Relaxed structures: La6Sc3PdIr11Sb9

A second Pd atom was put on Ir sites at different distances from the first, in Pd-doped La2ScIr4Sb3. All runs used one cell of 30 atoms, in which the atoms and the lattice relaxed.

La6Sc3PdIr11Sb9 (C222), relaxed in r2SCAN:
{"group": "C222", "cell": {"a": 6.18, "b": 18.731, "c": 11.244}, "sites": [["Ir", "2d", 0, 0, 0.5], ["Ir", "4h", 0, 0.1663, 0.5], ["Ir", "4h", 0, 0.327, 0.5], ["Ir", "4k", 0.25, 0.25, 0.1353], ["Ir", "8l", 0.2497, 0.083, 0.8608], ["La", "4k", 0.25, 0.25, 0.7428], ["La", "8l", 0.2432, 0.0831, 0.2592], ["Pd", "2c", 0, 0.5, 0.5], ["Sb", "2b", 0, 0.5, 0], ["Sb", "4g", 0, 0.1661, 0], ["Sb", "4k", 0.25, 0.25, 0.3643], ["Sb", "8l", 0.2448, 0.4154, 0.6299], ["Sc", "2a", 0, 0, 0], ["Sc", "4g", 0, 0.3344, 0]]}

La6Sc3PdIr11Sb9 (C222), relaxed in PBEsol:
{"group": "C222", "cell": {"a": 6.119, "b": 18.517, "c": 11.219}, "sites": [["Ir", "2d", 0, 0, 0.5], ["Ir", "4h", 0, 0.1663, 0.5], ["Ir", "4h", 0, 0.3274, 0.5], ["Ir", "4k", 0.25, 0.25, 0.1355], ["Ir", "8l", 0.2495, 0.083, 0.8606], ["La", "4k", 0.25, 0.25, 0.7434], ["La", "8l", 0.2434, 0.083, 0.2588], ["Pd", "2c", 0, 0.5, 0.5], ["Sb", "2b", 0, 0.5, 0], ["Sb", "4g", 0, 0.1661, 0], ["Sb", "4k", 0.25, 0.25, 0.3636], ["Sb", "8l", 0.2445, 0.4157, 0.6307], ["Sc", "2a", 0, 0, 0], ["Sc", "4g", 0, 0.3344, 0]]}

La6Sc3Pd2Ir10Sb9 (C222), close pair, relaxed in r2SCAN:
{"group": "C222", "cell": {"a": 6.174, "b": 18.975, "c": 11.17}, "sites": [["Ir", "4h", 0, 0.1691, 0.5], ["Ir", "4h", 0, 0.3277, 0.5], ["Ir", "4k", 0.25, 0.25, 0.1337], ["Ir", "8l", 0.2488, 0.4168, 0.862], ["La", "4k", 0.25, 0.25, 0.7429], ["La", "8l", 0.247, 0.0833, 0.2585], ["Pd", "2c", 0, 0.5, 0.5], ["Pd", "2d", 0, 0, 0.5], ["Sb", "2b", 0, 0.5, 0], ["Sb", "4g", 0, 0.1658, 0], ["Sb", "4k", 0.25, 0.25, 0.3642], ["Sb", "8l", 0.2457, 0.4142, 0.6297], ["Sc", "2a", 0, 0, 0], ["Sc", "4g", 0, 0.3344, 0]]}

La6Sc3Pd2Ir10Sb9 (C222), close pair, relaxed in PBEsol:
{"group": "C222", "cell": {"a": 6.116, "b": 18.498, "c": 11.265}, "sites": [["Ir", "4h", 0, 0.1668, 0.5], ["Ir", "4h", 0, 0.3304, 0.5], ["Ir", "4k", 0.25, 0.25, 0.1375], ["Ir", "8l", 0.249, 0.4165, 0.862], ["La", "4k", 0.25, 0.25, 0.7412], ["La", "8l", 0.2469, 0.0842, 0.2557], ["Pd", "2c", 0, 0.5, 0.5], ["Pd", "2d", 0, 0, 0.5], ["Sb", "2b", 0, 0.5, 0], ["Sb", "4g", 0, 0.1665, 0], ["Sb", "4k", 0.25, 0.25, 0.3658], ["Sb", "8l", 0.2463, 0.4157, 0.6332], ["Sc", "2a", 0, 0, 0], ["Sc", "4g", 0, 0.3335, 0]]}

La6Sc3Pd2Ir10Sb9 (C2), middle pair, relaxed in r2SCAN:
{"group": "C2", "cell": {"a": 6.231, "b": 18.851, "c": 11.145, "beta": 90.0}, "sites": [["Ir", "2b", 0, 0.3332, 0.5], ["Ir", "2b", 0, 0.6714, 0.5], ["Ir", "2b", 0, 0.8333, 0.5], ["Ir", "2b", 0, 0.9952, 0.5], ["Ir", "4c", 0.2496, 0.9167, 0.1366], ["Ir", "4c", 0.2496, 0.75, 0.8636], ["Ir", "4c", 0.25, 0.0833, 0.8631], ["La", "4c", 0.2435, 0.916, 0.7398], ["La", "4c", 0.2436, 0.7507, 0.2599], ["La", "4c", 0.2499, 0.5833, 0.742], ["Pd", "2b", 0, 0.1635, 0.5], ["Pd", "2b", 0, 0.5033, 0.5], ["Sb", "2a", 0, 0.1667, 0], ["Sb", "2a", 0, 0.4999, 0], ["Sb", "2a", 0, 0.8334, 0], ["Sb", "4c", 0.2449, 0.4166, 0.6316], ["Sb", "4c", 0.2451, 0.2501, 0.3682], ["Sb", "4c", 0.2499, 0.0834, 0.631], ["Sc", "2a", 0, 0.0002, 0], ["Sc", "2a", 0, 0.3334, 0], ["Sc", "2a", 0, 0.6664, 0]]}

La6Sc3Pd2Ir10Sb9 (C2), middle pair, relaxed in PBEsol:
{"group": "C2", "cell": {"a": 6.158, "b": 18.605, "c": 11.148, "beta": 90.02}, "sites": [["Ir", "2b", 0, 0.3331, 0.5], ["Ir", "2b", 0, 0.6708, 0.5], ["Ir", "2b", 0, 0.8333, 0.5], ["Ir", "2b", 0, 0.9959, 0.5], ["Ir", "4c", 0.2495, 0.75, 0.8632], ["Ir", "4c", 0.2497, 0.9168, 0.137], ["Ir", "4c", 0.2499, 0.0834, 0.8623], ["La", "4c", 0.2443, 0.9162, 0.7414], ["La", "4c", 0.2444, 0.7505, 0.2583], ["La", "4c", 0.2499, 0.0832, 0.2573], ["Pd", "2b", 0, 0.1642, 0.5], ["Pd", "2b", 0, 0.5026, 0.5], ["Sb", "2a", 0, 0.1667, 0], ["Sb", "2a", 0, 0.5, 0], ["Sb", "2a", 0, 0.8334, 0], ["Sb", "4c", 0.2454, 0.4165, 0.6324], ["Sb", "4c", 0.2457, 0.25, 0.3672], ["Sb", "4c", 0.25, 0.5834, 0.3686], ["Sc", "2a", 0, 0.0003, 0], ["Sc", "2a", 0, 0.3334, 0], ["Sc", "2a", 0, 0.6664, 0]]}

La6Sc3Pd2Ir10Sb9 (P2), far pair, relaxed in r2SCAN:
{"group": "P2", "cell": {"a": 6.177, "b": 11.298, "c": 9.841, "beta": 108.11}, "sites": [["Ir", "1a", 0, 0.4998, 0], ["Ir", "1d", 0.5, 0.8635, 0.5], ["Ir", "2e", 0.1649, 0.5005, 0.3326], ["Ir", "2e", 0.1685, 0.8611, 0.8347], ["Ir", "2e", 0.3276, 0.5007, 0.6549], ["Ir", "2e", 0.3353, 0.1396, 0.169], ["La", "1b", 0, 0.7399, 0.5], ["La", "1d", 0.5, 0.2616, 0.5], ["La", "2e", 0.1644, 0.2609, 0.8382], ["La", "2e", 0.3258, 0.7392, 0.1656], ["Pd", "1b", 0, 0.136, 0.5], ["Pd", "1c", 0.5, 0.4998, 0], ["Sb", "1b", 0, 0.3656, 0.5], ["Sb", "1c", 0.5, 0.0015, 0], ["Sb", "1d", 0.5, 0.6353, 0.5], ["Sb", "2e", 0.1658, 0.9985, 0.3318], ["Sb", "2e", 0.1709, 0.6308, 0.8317], ["Sb", "2e", 0.3393, 0.37, 0.1695], ["Sc", "1a", 0, 0.001, 0], ["Sc", "2e", 0.3407, 0.9967, 0.6719]]}

La6Sc3Pd2Ir10Sb9 (P2), far pair, relaxed in PBEsol:
{"group": "P2", "cell": {"a": 6.118, "b": 11.259, "c": 9.73, "beta": 108.14}, "sites": [["Ir", "1a", 0, 0.4996, 0], ["Ir", "1d", 0.5, 0.8631, 0.5], ["Ir", "2e", 0.1645, 0.5003, 0.3325], ["Ir", "2e", 0.1681, 0.8611, 0.8346], ["Ir", "2e", 0.3272, 0.5004, 0.6555], ["Ir", "2e", 0.3345, 0.1397, 0.169], ["La", "1b", 0, 0.7402, 0.5], ["La", "1d", 0.5, 0.2616, 0.5], ["La", "2e", 0.1642, 0.2608, 0.8381], ["La", "2e", 0.326, 0.7397, 0.1659], ["Pd", "1b", 0, 0.136, 0.5], ["Pd", "1c", 0.5, 0.5, 0], ["Sb", "1b", 0, 0.3639, 0.5], ["Sb", "1c", 0.5, 0.0016, 0], ["Sb", "1d", 0.5, 0.6356, 0.5], ["Sb", "2e", 0.1654, 0.9989, 0.3323], ["Sb", "2e", 0.1715, 0.6316, 0.8324], ["Sb", "2e", 0.3397, 0.3693, 0.169], ["Sc", "1a", 0, 0.001, 0], ["Sc", "2e", 0.3406, 0.9969, 0.6715]]}
